Trigonal V2PtS4Se2 from first principles

This crystal was built from Sn2PtS4Se2 (P3m1; itself made from SnS2 by substitution) by replacing Sn by V.

How was it computed?
Our DFT code relaxed the cell in r2SCAN+D3(BJ), with our DFT code's soft PAW datasets, plane waves to 500 eV, Gaussian smearing of 0.1 eV. That geometry also served for LDA (GPAW). A copy was also relaxed with rVV10 (our DFT code).

Computing times, on virtual CPUs of a shared AMD EPYC server
Method | k-points | One run
r2SCAN+D3(BJ) (our DFT code) | 10×10×2 | 2.5 min on 1 CPU
r2SCAN+D3(BJ) (VASP) | 10×10×2 | not given
rVV10 (our DFT code) | 10×10×2 | 87 s on 1 CPU
LDA (GPAW) | 10×10×2 | not given
r2SCAN+rVV10 (VASP) | 10×10×2 | not given
PBEsol+DMFT (w2dynamics) | 12×12×2 | not given
One run is the wall time to compute the 9-atom cell from scratch, at fixed geometry with those k-points, plus any analysis of its bands, orbitals and charges, which differs between methods. DMFT's k-points and times are for primitive cells, which can have fewer atoms, and one run covers its bands and all the iterations of its loop.

The formation energy's elemental references include the S8 molecule. The density of states is a broadened average over interpolated bands, and can be 20% or more from the value at the Fermi level itself. Bulk V2PtS4Se2 was computed with parallel spins. At its relaxed geometry under rVV10, the lower of two antiparallel starts ends within 15 meV per magnetic atom, so the true order is left open.

Where are the atoms?
The crystal is trigonal (P3m1). Its primitive cell in fractional coordinates:
a, b, c = 3.434, 3.434, 16.682 Å; α, β, γ = 90°, 90°, 120°
S 0.3333 0.6667 0.0818
S 0.3333 0.6667 0.4214
S 0.6667 0.3333 0.5802
S 0.3333 0.6667 0.7413
Se 0.6667 0.3333 0.256
Se 0.6667 0.3333 0.9105
V 0 0 0.0042
V 0 0 0.6608
Pt 0 0 0.3437

What does the calculation predict?
Property | Method and value
Formation energy (eV/atom) | r2SCAN+D3(BJ) gives −0.800, rVV10 gives −0.678
Spin moment per atom (μB) | r2SCAN+D3(BJ) gives 0.24, rVV10 gives 0.24, LDA gives 0.21
Volume per atom (Å³) | r2SCAN+D3(BJ) gives 18.93, rVV10 gives 19.67
Density of states at E_F (states/eV per atom) | r2SCAN+D3(BJ) gives 0.41, rVV10 gives 0.48, LDA gives 0.48

It has no band gap in r2SCAN+D3(BJ), and the states at the Fermi level are mainly V d. The hybrid HSE06+D3(BJ) in the program VASP has no result, as it failed a test of convergence. Dynamical mean-field theory (PBEsol+DMFT in w2dynamics; U = 4.9 eV and J = 0.64 eV on V d; a static U of 3 eV on S p and 3 eV on Se p) describes the paramagnet at 600 K. Such results depend on U and J, and some true Mott insulators stay metals. The paramagnet is a metal whose quasiparticles are damped, so its mass enhancement is rough. It has a mass enhancement of 1.7 and unscreened d moments of up to 0.9 μB.